Crystal record: Zr4Co3RuSi4 (P-1)

This crystal was built from ZrCoSi (Cmcm) by replacing 25% of the Co by Ru in an ordered pattern.

Method
Our DFT code relaxed the cell in r2SCAN, with our DFT code's soft PAW datasets, plane waves to 500 eV, Gaussian smearing of 0.1 eV. That geometry also served for the hybrid HSE06 (our DFT code). A copy was also relaxed with PBEsol (our DFT code) and the machine-learned potential SevenNet-l3i5.

Computing times, on virtual CPUs of a shared AMD EPYC server
Method | k-points | One run
r2SCAN (our DFT code) | 6×6×6 | 2.6 min on 1 CPU
r2SCAN (VASP) | 6×6×6 | not given
PBEsol (our DFT code) | 6×6×6 | 1.8 min on 1 CPU
r2SCAN+rVV10 (our DFT code) | 6×6×6 | 62 s on 2 CPUs
HSE06 (our DFT code) | 6×6×6 | 87 s on 8 CPUs
SevenNet-l3i5 | n/a | under 1 s on 1 CPU
One run is the wall time to compute the 12-atom cell from scratch, at fixed geometry with those k-points, plus any analysis of its bands, orbitals and charges, which differs between methods.

The properties listed below are for a state with no moment on Co. HSE06 tends to make a metal's bands too wide and its moments too large, so a GGA is often nearer to measurement. The density of states is a broadened average over interpolated bands, and can be 20% or more from the value at the Fermi level itself.

Structure
The crystal is triclinic (P-1). Its primitive cell in extended XYZ format, in Å:
12
Lattice="1.7587 -4.8784 -0.0333 3.5182 0.0359 5.2589 -3.5181 0.0354 5.2588" pbc="T T T"
Si 0.039 -3.988 6.604
Si 3.479 -3.971 6.596
Si 1.72 -0.819 3.88
Si -1.72 -0.836 3.888
Ru 0 0 0
Co 0 0.036 5.259
Co 1.754 -4.824 2.632
Co 0.005 0.017 7.853
Zr -1.754 -1.906 6.55
Zr 1.752 -1.878 6.548
Zr 3.513 -2.901 3.935
Zr 0.007 -2.929 3.936

Properties
Property | r2SCAN | HSE06 | PBEsol | SevenNet-l3i5
Formation energy (eV/atom) | −0.807 | n/a | −0.896 | −0.816
Volume per atom (Å³) | 15.04 | n/a | 14.79 | 15.29
Bulk modulus (GPa) | n/a | n/a | 191 | 182
Density of states within 0.4 eV of E_F (states/eV per atom) | 0.52 | 0.37 | 0.59 | n/a
Shear modulus (GPa) | n/a | n/a | 110 | 68
Debye temperature from elasticity (K) | n/a | n/a | 532 | 423

It has no band gap in r2SCAN, and the states at the Fermi level are mainly Co d and Zr d. It has none in HSE06 either.

Stability
At 0 K, PBEsol finds no imaginary vibration at the zone centre.